Crystal record: EuNiAs (P63/mmc)

The starting structure is that of NdNiP (P63/mmc), with Nd replaced by Eu, and P replaced by As.

Method
VASP relaxed the atoms and the lattice in PBE+U, with PBE PAW potentials (Ni_pv, As, Eu), a 520 eV cutoff, Gaussian smearing of 0.1 eV, U = 6 eV on Eu f and 8×8×2 k-points along the computed cell's own vectors. The spins are collinear and spin–orbit coupling is left out, so no moment has an orbital part. An atom's moment is the part within a sphere round it, so the atoms' moments needn't add up to the cell's. In a test, a search of spin orders like the one below ended with antiparallel spins for three in four known antiferromagnets, and with parallel ones for seven in eight ferromagnets.

Computing times, on virtual CPUs of a shared server
Method | k-points | Work | Runs | Total CPU time
PBE+U (VASP) | 8×8×2 | 1 cell of 12 atoms, relaxed | 8 | 85 h
A total includes any relaxation, mostly from another method's geometry, and further runs for band edges, spin states, other properties or references, whose cells and meshes can differ.

The PBE+U formation energy is against the pure elements, each relaxed by the same method, and has no fitted corrections. In a test on known compounds, such values lay typically 0.05 eV per atom from measured enthalpies, and over 0.18 in one case of ten. It doesn't show whether the crystal is stable against other compounds.

Structure
The crystal is hexagonal (P63/mmc). Its 12-atom cell in fractional coordinates:
a, b, c = 4.072, 4.072, 17.752 Å; α, β, γ = 90°, 90°, 120°
Ni 0.6667 0.3333 0.875
Ni 0.3333 0.6667 0.125
Ni 0.3333 0.6667 0.375
Ni 0.6667 0.3333 0.625
As 0.6667 0.3333 0.3749
As 0.3333 0.6667 0.6251
As 0.3333 0.6667 0.8749
As 0.6667 0.3333 0.1251
Eu 0 0 0
Eu 0 0 0.5
Eu 0 0 0.75
Eu 0 0 0.25

Spin moments in μB, in the same order of atoms:
PBE+U: −0.08 −0.08 −0.08 −0.08 −0.04 −0.04 −0.04 −0.04 6.71 6.71 6.70 6.70

Results
Net spin moment of the 12-atom cell: PBE+U gives 27.79 μB
Formation energy: PBE+U gives −0.807 eV/atom
Volume: PBE+U gives 21.24 Å³ per atom

In PBE+U the state given has parallel spins, and no gap or one of under 0.1 eV. Its spins started with sizes of 1.5 μB on Ni and 7 μB on Eu. The crystal was first relaxed from a start with the spin of Eu opposed to those of the 3d metals, and two other patterns of signs were then tried at that geometry. The first state is the one given. The nearest other had antiparallel spins that cancel, and lay within 1 meV per atom of Eu of it, above or below. So small a difference leaves the true order open. The relaxation kept the symmetry of the atoms and their starting spins. Any distortions of under 0.02 Å were then averaged out.